Computed properties of MoPdCoNiGe2 (P4mm)

MoPdCoNiGe2 was derived from MoPdNi2Ge2 (P4mm; itself made from PdNiGe by substitution) by making a 1 + 1 superlattice of Ni and Co (001) planes.

r2SCAN: meta-GGA DFT (VASP), gave the structure
PBEsol: plane-wave DFT (GPAW), relaxed for itself
PET-OMat-S: machine-learned potential, relaxed for itself
AM05: plane-wave DFT (VASP), at the r2SCAN geometry

Computing times, on virtual CPUs of a shared Intel Xeon server
Method | k-points | One run
r2SCAN (VASP) | 8×8×3 | not given
r2SCAN (GPAW) | 8×8×3 | 6.1 min on 8 CPUs
PBEsol (GPAW) | 8×8×3 | 2.2 min on 8 CPUs
AM05 (VASP) | 8×8×3 | not given
TASK (VASP) | 8×8×3 | not given
rSCAN (VASP) | 8×8×3 | not given
PET-OMat-S | n/a | under 1 s on 1 CPU
PBEsol+DMFT (w2dynamics) | 10×10×4 | not given
One run is the wall time to compute the 12-atom cell from scratch, at fixed geometry with those k-points, plus any analysis of its bands, orbitals and charges, which differs between methods. DMFT's k-points and times are for primitive cells, which can have fewer atoms, and one run covers its bands and all the iterations of its loop.

The properties listed below are for a state with no moment on Co or Ni. The density of states is a broadened average over interpolated bands, and can be 20% or more from the value at the Fermi level itself. A review of the runs doubts the density of states, as the average over energy may be far from the value at the Fermi level itself, and can even change the other way.

The crystal is tetragonal (P4mm). Its primitive cell in POSCAR format:
MoPdCoNiGe2
1.0
3.6424 0 0
0 3.6424 0
0 0 12.2379
Co Ni Ge Mo Pd
2 2 4 2 2
Direct
0.5 0 0.4964
0 0.5 0.4964
0.5 0 0.9988
0 0.5 0.9988
0.5 0.5 0.127
0.5 0.5 0.6224
0 0 0.376
0 0 0.8745
0.5 0.5 0.3349
0.5 0.5 0.8271
0 0 0.1765
0 0 0.6713

At 0 K, PET-OMat-S finds no imaginary vibration in a supercell of 48 atoms.

Property | Method and value
Formation energy (eV/atom) | r2SCAN gives −0.151, PBEsol gives −0.250, PET-OMat-S gives −0.183
Volume per atom (Å³) | r2SCAN gives 13.53, PBEsol gives 13.38, PET-OMat-S gives 13.86
Bulk modulus (GPa) | PET-OMat-S gives 175
Density of states within 0.4 eV of E_F (states/eV per atom) | r2SCAN gives 0.79, PBEsol gives 0.89, AM05 gives 0.89

It has no band gap in r2SCAN, and the states at the Fermi level are mainly Co d, Mo d and Ni d. Dynamical mean-field theory (PBEsol+DMFT in w2dynamics; U = 7.3 eV and J = 0.88 eV on Co d; U = 3.2 eV and J = 0.53 eV on Mo d; U = 8.5 eV and J = 0.93 eV on Ni d; U = 5.1 eV and J = 0.7 eV on Pd d) describes the paramagnet at 600 K. Such results depend on U and J. The paramagnet is a Fermi liquid. It has a mass enhancement of 1.4 and no large unscreened d moment.